Relaxed structures: ScPd14Zn

One point defect at a time was put into ScPd14Zn: Pd vacancy (site 3 of 5); Pd vacancy (site 5 of 5); B interstitial. The perfect cell has 32 atoms. Its lattice was held, and the atoms relaxed.

ScPd14Zn (P4/mmm), relaxed in PBEsol:
{"group": "P4/mmm", "cell": {"a": 5.489, "c": 7.784}, "sites": [["Pd", "1b", 0, 0, 0.5], ["Pd", "1d", 0.5, 0.5, 0.5], ["Pd", "2e", 0, 0.5, 0.5], ["Pd", "2f", 0, 0.5, 0], ["Pd", "8r", 0.2512, 0.2512, 0.2479], ["Sc", "1a", 0, 0, 0], ["Zn", "1c", 0.5, 0.5, 0]]}

A neutral Pd vacancy (site 3 of 5) in ScPd14Zn (P4/mmm), 32-atom cell, relaxed in r2SCAN:
{"group": "Fmmm", "cell": {"a": 11.064, "b": 11.064, "c": 15.692}, "sites": [["Pd", "4b", 0, 0, 0.5], ["Pd", "8e", 0.25, 0.25, 0], ["Pd", "8f", 0.25, 0.25, 0.25], ["Pd", "8g", 0.2478, 0, 0], ["Pd", "8h", 0, 0.2488, 0], ["Pd", "8i", 0, 0, 0.2497], ["Pd", "32p", 0.1228, 0.1239, 0.1245], ["Pd", "32p", 0.1249, 0.1261, 0.3738], ["Sc", "8d", 0.25, 0, 0.25], ["Zn", "8c", 0, 0.25, 0.25]]}

A neutral Pd vacancy (site 3 of 5) in ScPd14Zn (P4/mmm), 32-atom cell, relaxed in PBEsol:
{"group": "Fmmm", "cell": {"a": 10.978, "b": 10.978, "c": 15.568}, "sites": [["Pd", "4b", 0, 0, 0.5], ["Pd", "8e", 0.25, 0.25, 0], ["Pd", "8f", 0.25, 0.25, 0.25], ["Pd", "8g", 0.2476, 0, 0], ["Pd", "8h", 0, 0.2485, 0], ["Pd", "8i", 0, 0, 0.2496], ["Pd", "32p", 0.1228, 0.124, 0.1241], ["Pd", "32p", 0.1249, 0.126, 0.3743], ["Sc", "8d", 0.25, 0, 0.25], ["Zn", "8c", 0, 0.25, 0.25]]}

A neutral Pd vacancy (site 5 of 5) in ScPd14Zn (P4/mmm), 32-atom cell, relaxed in r2SCAN:
31
Lattice="-5.5321 5.5321 0 -5.5321 -5.5321 0 5.5321 0 7.8459" pbc="T T T"
Zn -8.292 -2.76 0.007
Pd -5.501 -2.789 0.018
Zn -2.774 -2.774 0.002
Pd -8.321 0.031 0.018
Sc -5.531 0.001 0.01
Pd -2.753 -0.01 0.017
Pd -5.542 2.779 0.017
Sc -5.493 -5.493 0.071
Pd -4.138 -1.462 1.929
Pd -6.92 -1.388 1.921
Pd -6.994 1.394 1.929
Pd -4.153 1.379 1.935
Pd -1.354 1.395 1.943
Pd -4.137 4.178 1.943
Pd -1.393 -1.393 1.953
Pd -2.795 -5.51 3.897
Pd -5.51 -2.795 3.897
Pd -2.798 -2.798 3.902
Pd -5.545 -0.013 3.902
Pd -2.767 -0.011 3.904
Pd 0.017 0.017 3.902
Pd -5.543 2.765 3.904
Pd -2.754 2.778 3.918
Pd -1.385 -4.142 5.915
Pd -4.142 -1.385 5.915
Pd -1.392 -1.392 5.895
Pd 1.392 -1.388 5.91
Pd -4.143 1.389 5.89
Pd -1.388 1.392 5.91
Pd 1.393 1.393 5.922
Pd -1.376 4.156 5.91

A neutral Pd vacancy (site 5 of 5) in ScPd14Zn (P4/mmm), 32-atom cell, relaxed in PBEsol:
31
Lattice="-5.4889 5.4889 0 -5.4889 -5.4889 0 5.4889 0 7.7841" pbc="T T T"
Pd -5.468 -2.759 0.015
Zn -2.757 -2.757 0.007
Zn -8.229 -2.74 0.004
Pd -8.248 0.021 0.015
Sc -5.486 0.002 0.005
Pd -2.73 -0.011 0.015
Pd -5.5 2.759 0.015
Sc -5.444 -5.444 0.076
Pd -6.865 -1.376 1.919
Pd -4.109 -1.442 1.924
Pd -1.382 -1.382 1.943
Pd -6.931 1.38 1.924
Pd -4.121 1.368 1.929
Pd -1.351 1.386 1.937
Pd -4.102 4.138 1.937
Pd -2.771 -5.468 3.867
Pd -5.468 -2.771 3.867
Pd -2.776 -2.776 3.869
Pd -5.5 -0.011 3.874
Pd -2.745 -0.011 3.875
Pd 0.018 0.018 3.869
Pd -5.5 2.744 3.875
Pd -2.734 2.755 3.89
Pd -1.381 -1.381 5.836
Pd -4.111 1.378 5.842
Pd -1.375 -4.111 5.86
Pd -4.111 -1.375 5.86
Pd 1.381 -1.377 5.855
Pd -1.377 1.381 5.855
Pd 1.382 1.382 5.864
Pd -1.366 4.123 5.857

A neutral B interstitial in ScPd14Zn (P4/mmm), 32-atom cell, relaxed in r2SCAN:
{"group": "Imm2", "cell": {"a": 7.824, "b": 15.692, "c": 7.824}, "sites": [["B", "2a", 0, 0, 0.2416], ["Pd", "2a", 0, 0, 0.5026], ["Pd", "2a", 0, 0, 0.9812], ["Pd", "2b", 0, 0.5, 0.4901], ["Pd", "2b", 0, 0.5, 0.9943], ["Pd", "4c", 0.2396, 0.5, 0.7418], ["Pd", "4c", 0.2469, 0.5, 0.2423], ["Pd", "4d", 0, 0.1277, 0.7393], ["Pd", "4d", 0, 0.1317, 0.2485], ["Pd", "4d", 0, 0.3718, 0.7396], ["Pd", "4d", 0, 0.3728, 0.2448], ["Pd", "8e", 0.2475, 0.3729, 0.994], ["Pd", "8e", 0.2488, 0.3726, 0.4909], ["Pd", "8e", 0.2495, 0.2496, 0.7421], ["Sc", "4d", 0, 0.2507, 0.9897], ["Zn", "4d", 0, 0.2512, 0.495]]}

A neutral B interstitial in ScPd14Zn (P4/mmm), 32-atom cell, relaxed in PBEsol:
{"group": "Imm2", "cell": {"a": 7.762, "b": 15.568, "c": 7.762}, "sites": [["B", "2a", 0, 0, 0.2415], ["Pd", "2a", 0, 0, 0.5033], ["Pd", "2a", 0, 0, 0.9804], ["Pd", "2b", 0, 0.5, 0.4899], ["Pd", "2b", 0, 0.5, 0.9946], ["Pd", "4c", 0.2387, 0.5, 0.7419], ["Pd", "4c", 0.2469, 0.5, 0.2423], ["Pd", "4d", 0, 0.1274, 0.7393], ["Pd", "4d", 0, 0.1318, 0.2482], ["Pd", "4d", 0, 0.3722, 0.7397], ["Pd", "4d", 0, 0.3732, 0.2448], ["Pd", "8e", 0.2477, 0.3733, 0.9939], ["Pd", "8e", 0.2486, 0.3732, 0.4911], ["Pd", "8e", 0.2491, 0.2495, 0.7421], ["Sc", "4d", 0, 0.2506, 0.9902], ["Zn", "4d", 0, 0.2511, 0.4946]]}
